TaW2SnSe8 (Pmm2)

This crystal was modelled from TaW2MoSe8 (Pmm2; itself made from WSe2 by substitution) by replacing Mo by Sn.

VASP relaxed the cell in PBE+D3(BJ), with PBE PAW potentials (Se, Sn_d, Ta_pv, W_sv), a 450 eV cutoff, Gaussian smearing of 0.1 eV.

Computing times, on virtual CPUs of a shared server
Method | k-points | One run
PBE+D3(BJ) (VASP) | 10×3×6 | 3.2 min on 4 CPUs
One run is the wall time to compute the 12-atom cell from scratch, at fixed geometry with those k-points, plus any analysis of its bands, orbitals and charges, which differs between methods.

A machine-learned potential finds that this structure, once disturbed, distorts and gains at least 18 meV per atom. The density of states is a broadened average over interpolated bands, and can be 20% or more from the value at the Fermi level itself.

Property | PBE+D3(BJ)
Formation energy (eV/atom) | −0.391
Volume per atom (Å³) | 21.76
Density of states within 0.4 eV of E_F (states/eV per atom) | 0.43

It has no band gap in PBE+D3(BJ), and the states at the Fermi level are mainly W d and Se p.

{"space_group": "Pmm2 (No. 25)", "abc_angstrom": [3.39, 12.489, 6.169], "angles": [90, 90, 90], "sites": [["Se", "2h", 0.5, 0.3675, 0.1596], ["Se", "2h", 0.5, 0.1353, 0.8101], ["Se", "2g", 0, 0.3709, 0.6681], ["Se", "2g", 0, 0.1364, 0.3666], ["Sn", "1c", 0.5, 0, 0.156], ["Ta", "1b", 0, 0.5, 0.3296], ["W", "1d", 0.5, 0.5, 0.8368], ["W", "1a", 0, 0, 0.6686]]}